In2CoNiSn2 (R3m)

In2CoNiSn2 was built from In2CoNiSb2 (R3m; itself made from NiSi2 by substitution) by replacing Sb by Sn.

Method
The geometry is from r2SCAN (VASP, 450 eV cutoff) under symmetry constraints. Single-point runs followed with RPA@r2SCAN (VASP). Values from PBEsol (VASP) and the machine-learned potential MACE-MPA-0 follow a separate relaxation.

Computing times, on virtual CPUs of a shared Intel Xeon server
Method | k-points | One run
r2SCAN (VASP) | 11×11×11 | not given
PBEsol (VASP) | 11×11×11 | not given
RPA@r2SCAN (VASP) | n/a | not given
MACE-MPA-0 | n/a | under 1 s on 1 CPU
PBEsol+DMFT (w2dynamics) | 10×10×10 | 8.5 min on 8 CPUs
One run is the wall time to compute the 6-atom cell from scratch, at fixed geometry with those k-points, plus any analysis of its bands, orbitals and charges, which differs between methods. The RPA's time for a cell covers about twenty starts of its program, on the primitive cell and several k-meshes, which count as one run. DMFT's k-points and times are for primitive cells, which can have fewer atoms, and one run covers its bands and all the iterations of its loop.

The properties listed below are for a state with no moment on Co or Ni. The RPA's numerical error is about 5 meV per atom in a crystal with a clear gap and 15 in one without, or at times three times that, so it doesn't resolve smaller differences. Its formation energies count from magnetic elements whose own energies can be 0.1 to 0.2 eV per atom off. The density of states is a broadened average over interpolated bands, and can be 20% or more from the value at the Fermi level itself.

Structure
The crystal is trigonal, R3m (No. 160, hexagonal axes), with a = 4.350 Å, c = 21.338 Å. Its sites are Co 3a (0, 0, 0.0001); Ni 3a (0, 0, 1/2); In 3a (0, 0, 0.1243), 3a (0, 0, 0.6257); Sn 3a (0, 0, 0.3737), 3a (0, 0, 0.8762).

Properties
Property | Method and value
Formation energy (eV/atom) | r2SCAN gives −0.078, PBEsol gives −0.148, RPA@r2SCAN gives −0.111, MACE-MPA-0 gives −0.115
Volume per atom (Å³) | r2SCAN gives 19.42, PBEsol gives 19.08, MACE-MPA-0 gives 19.90
Bulk modulus (GPa) | MACE-MPA-0 gives 79
Density of states at E_F (states/eV per atom) | r2SCAN gives 0.55, PBEsol gives 0.57

It has no band gap in r2SCAN. Dynamical mean-field theory (PBEsol+DMFT in w2dynamics; U = 7.3 eV and J = 0.88 eV on Co d; U = 8.5 eV and J = 0.93 eV on Ni d) describes the paramagnet at 600 K. Such results depend on U and J. The paramagnet is a Fermi liquid. It has a mass enhancement of 1.3 and no large unscreened d moment.

Stability
At 0 K, MACE-MPA-0 finds no imaginary vibration in a supercell of 24 atoms.